Relaxed structures: Au4Cu3

In Au4Cu3, every Au atom was replaced by Zn, Cd, Pt or Hg. Each began in the structure of Au4Cu3, and the atoms and the lattice relaxed within its symmetry.

Au4Cu3 (I4/mmm), relaxed in PBEsol (our DFT code):
{"group": "I4/mmm", "cell": {"a": 2.922, "c": 23.944}, "sites": [["Au", "4e", 0, 0, 0.1539], ["Au", "4e", 0, 0, 0.4312], ["Cu", "2a", 0, 0, 0], ["Cu", "4e", 0, 0, 0.2776]]}

Au4Cu3 (I4/mmm), relaxed in optPBE-vdW (VASP):
{"group": "I4/mmm", "cell": {"a": 3.019, "c": 24.114}, "sites": [["Au", "4e", 0, 0, 0.1543], ["Au", "4e", 0, 0, 0.4314], ["Cu", "2a", 0, 0, 0], ["Cu", "4e", 0, 0, 0.2775]]}

Au4Cu3 (I4/mmm), relaxed in HISS (our DFT code) (doubtful: it relaxed to a cell whose proportions differ from the given one's by over 8%):
{"group": "I4/mmm", "cell": {"a": 2.854, "c": 26.047}, "sites": [["Au", "4e", 0, 0, 0.1529], ["Au", "4e", 0, 0, 0.4304], ["Cu", "2a", 0, 0, 0], ["Cu", "4e", 0, 0, 0.279]]}

Au4Cu3 (I4/mmm), relaxed in HSE06 (our DFT code) (doubtful: it relaxed to a cell whose proportions differ from the given one's by over 8%):
{"group": "I4/mmm", "cell": {"a": 2.856, "c": 26.101}, "sites": [["Au", "4e", 0, 0, 0.1529], ["Au", "4e", 0, 0, 0.4306], ["Cu", "2a", 0, 0, 0], ["Cu", "4e", 0, 0, 0.279]]}

Au4Cu3 (I4/mmm), relaxed in optB88-vdW (SIESTA):
{"group": "I4/mmm", "cell": {"a": 3.064, "c": 23.288}, "sites": [["Au", "4e", 0, 0, 0.1541], ["Au", "4e", 0, 0, 0.4315], ["Cu", "2a", 0, 0, 0], ["Cu", "4e", 0, 0, 0.2774]]}

Zn4Cu3 (I4/mmm), relaxed in optPBE-vdW (VASP):
{"group": "I4/mmm", "cell": {"a": 3.075, "c": 20.163}, "sites": [["Cu", "2a", 0, 0, 0], ["Cu", "4e", 0, 0, 0.2835], ["Zn", "4e", 0, 0, 0.1492], ["Zn", "4e", 0, 0, 0.43]]}

Zn4Cu3 (I4/mmm), relaxed in r2SCAN (our DFT code):
{"group": "I4/mmm", "cell": {"a": 2.997, "c": 19.828}, "sites": [["Cu", "2a", 0, 0, 0], ["Cu", "4e", 0, 0, 0.2838], ["Zn", "4e", 0, 0, 0.1486], ["Zn", "4e", 0, 0, 0.43]]}

Zn4Cu3 (I4/mmm), relaxed in HSE06 (our DFT code) (doubtful: it relaxed to a cell whose proportions differ from the given one's by over 8%):
{"group": "I4/mmm", "cell": {"a": 2.961, "c": 21.329}, "sites": [["Cu", "2a", 0, 0, 0], ["Cu", "4e", 0, 0, 0.283], ["Zn", "4e", 0, 0, 0.1497], ["Zn", "4e", 0, 0, 0.4302]]}

Cd4Cu3 (I4/mmm), relaxed in optPBE-vdW (VASP):
{"group": "I4/mmm", "cell": {"a": 3.136, "c": 25.145}, "sites": [["Cd", "4e", 0, 0, 0.158], ["Cd", "4e", 0, 0, 0.4319], ["Cu", "2a", 0, 0, 0], ["Cu", "4e", 0, 0, 0.2741]]}

Cd4Cu3 (I4/mmm), relaxed in r2SCAN (our DFT code):
{"group": "I4/mmm", "cell": {"a": 3.078, "c": 24.493}, "sites": [["Cd", "4e", 0, 0, 0.1579], ["Cd", "4e", 0, 0, 0.4321], ["Cu", "2a", 0, 0, 0], ["Cu", "4e", 0, 0, 0.2744]]}

Pt4Cu3 (I4/mmm), relaxed in optPBE-vdW (VASP):
{"group": "I4/mmm", "cell": {"a": 2.782, "c": 25.909}, "sites": [["Cu", "2a", 0, 0, 0], ["Cu", "4e", 0, 0, 0.2808], ["Pt", "4e", 0, 0, 0.1498], ["Pt", "4e", 0, 0, 0.4296]]}

Pt4Cu3 (I4/mmm), relaxed in HSE06 (our DFT code):
{"group": "I4/mmm", "cell": {"a": 2.746, "c": 25.621}, "sites": [["Cu", "2a", 0, 0, 0], ["Cu", "4e", 0, 0, 0.2813], ["Pt", "4e", 0, 0, 0.1496], ["Pt", "4e", 0, 0, 0.4294]]}

Hg4Cu3 (I4/mmm), unstable to distortion according to a learned potential, relaxed in optPBE-vdW (VASP):
{"group": "I4/mmm", "cell": {"a": 3.157, "c": 26.52}, "sites": [["Cu", "2a", 0, 0, 0], ["Cu", "4e", 0, 0, 0.2727], ["Hg", "4e", 0, 0, 0.1603], ["Hg", "4e", 0, 0, 0.433]]}

Hg4Cu3 (I4/mmm), unstable to distortion according to a learned potential, relaxed in r2SCAN (our DFT code):
{"group": "I4/mmm", "cell": {"a": 3.079, "c": 25.853}, "sites": [["Cu", "2a", 0, 0, 0], ["Cu", "4e", 0, 0, 0.2736], ["Hg", "4e", 0, 0, 0.1605], ["Hg", "4e", 0, 0, 0.433]]}

Hg4Cu3 (I4/mmm), unstable to distortion according to a learned potential, relaxed in HISS (our DFT code) (doubtful: it relaxed to a cell whose proportions differ from the given one's by over 8%):
{"group": "I4/mmm", "cell": {"a": 3.19, "c": 23.956}, "sites": [["Cu", "2a", 0, 0, 0], ["Cu", "4e", 0, 0, 0.2754], ["Hg", "4e", 0, 0, 0.1583], ["Hg", "4e", 0, 0, 0.4318]]}

Hg4Cu3 (I4/mmm), unstable to distortion according to a learned potential, relaxed in optB88-vdW (SIESTA) (doubtful: it relaxed to a cell whose proportions differ from the given one's by over 8%):
{"group": "I4/mmm", "cell": {"a": 3.177, "c": 23.452}, "sites": [["Cu", "2a", 0, 0, 0], ["Cu", "4e", 0, 0, 0.2758], ["Hg", "4e", 0, 0, 0.1566], ["Hg", "4e", 0, 0, 0.4318]]}

Pt4Cu3 (I4/mmm), held on the lattice of Au4Cu3, relaxed in PBEsol (our DFT code):
{"group": "I4/mmm", "cell": {"a": 2.922, "c": 23.945}, "sites": [["Cu", "2a", 0, 0, 0], ["Cu", "4e", 0, 0, 0.2805], ["Pt", "4e", 0, 0, 0.1505], ["Pt", "4e", 0, 0, 0.43]]}

Pt4Cu3 (I4/mmm), held on the lattice of Au4Cu3, relaxed in optPBE-vdW (VASP):
{"group": "I4/mmm", "cell": {"a": 3.019, "c": 24.107}, "sites": [["Cu", "2a", 0, 0, 0], ["Cu", "4e", 0, 0, 0.281], ["Pt", "4e", 0, 0, 0.1505], ["Pt", "4e", 0, 0, 0.4302]]}

Pt4Cu3 (I4/mmm), held on the lattice of Au4Cu3, relaxed in r2SCAN (our DFT code):
{"group": "I4/mmm", "cell": {"a": 2.961, "c": 23.895}, "sites": [["Cu", "2a", 0, 0, 0], ["Cu", "4e", 0, 0, 0.2803], ["Pt", "4e", 0, 0, 0.1513], ["Pt", "4e", 0, 0, 0.4302]]}

Pt4Cu3 (I4/mmm), held on the lattice of Au4Cu3, relaxed in HSE06 (our DFT code) (doubtful: it relaxed to a cell whose proportions differ from the given one's by over 8%):
{"group": "I4/mmm", "cell": {"a": 2.856, "c": 26.107}, "sites": [["Cu", "2a", 0, 0, 0], ["Cu", "4e", 0, 0, 0.2834], ["Pt", "4e", 0, 0, 0.1482], ["Pt", "4e", 0, 0, 0.4294]]}
